Si2ClF5 (I4mm)

This crystal was built from PbF3 (Fm-3m) by replacing 16.7% of the F by Cl in an ordered pattern, then replacing Pb by Si.

PBEsol: plane-wave DFT (our DFT code), gave the structure
G0W0@r2SCAN: many-body GW (VASP), at the PBEsol geometry
SevenNet-0: machine-learned potential, relaxed for itself

Computing times, on virtual CPUs of a shared AMD EPYC server
Method | k-points | One run
PBEsol (our DFT code) | 5×5×5 | 20 s on 1 CPU
r2SCAN (our DFT code) | 5×5×5 | 15 s on 1 CPU
HSE06 (our DFT code) | 3×3×3 | 42 s on 1 CPU
SCAN0 (VASP) | 3×3×3 | not given
HSE06 (VASP) | 3×3×3 | not given
G0W0@r2SCAN (VASP) | 4×4×4 | not given
evGW0@PBEsol (VASP) | 2×2×2 | not given
SevenNet-0 | n/a | under 1 s on 1 CPU
One run is the wall time to compute the 8-atom cell from scratch, at fixed geometry with those k-points, plus any analysis of its bands, orbitals and charges, which differs between methods. Semilocal runs correct the energies, forces and stresses of HSE06 (our DFT code), SCAN0 (VASP) and HSE06 (VASP) for a coarse k-mesh, and a single run's time leaves them out.

The cell's proportions changed by 25% as it relaxed. A machine-learned potential finds that this structure, once disturbed, distorts and gains at least 95 meV per atom. Relaxed with PBEsol (GPAW) in place of PBEsol (our DFT code), this cell has proportions that differ by 4%, so its geometry is uncertain. The G0W0@r2SCAN gap is rough, as its basis and k-mesh aren't fully converged.

The crystal is tetragonal (I4mm). Its primitive cell in fractional coordinates:
a, b, c = 5.531, 6.723, 6.723 Å; α, β, γ = 48.58°, 65.71°, 65.71°
Cl 0.7015 0.2985 0.2985
F 0.1934 0.8066 0.8066
F 0.2183 0.7817 0.1958
F 0.8042 0.1958 0.7817
F 0.2183 0.1958 0.7817
F 0.8042 0.7817 0.1958
Si 0.0488 0.9512 0.9512
Si 0.5114 0.4886 0.4886

Property | Method and value
Band gap (eV) | PBEsol gives 3.90, G0W0@r2SCAN gives 7.49
Formation energy (eV/atom) | PBEsol gives −2.370, SevenNet-0 gives −2.278
Volume per atom (Å³) | PBEsol gives 20.91, SevenNet-0 gives 23.43
Harmonic-mean electron mass (m_e) | PBEsol gives 1.021
Harmonic-mean hole mass (m_e) | PBEsol gives 3.26

In PBEsol the gap is indirect. In GPAW, PBEsol gives a volume per atom of 20.19 Å³. The self-consistent evGW0@PBEsol in the program VASP gives a band gap of 7.66 eV. Local-orbital LDA in the program SIESTA disagrees on the volume per atom, giving 17.66 Å³.

At 0 K, PBEsol finds it unstable, with imaginary vibration at the zone centre (down to 62i cm⁻¹).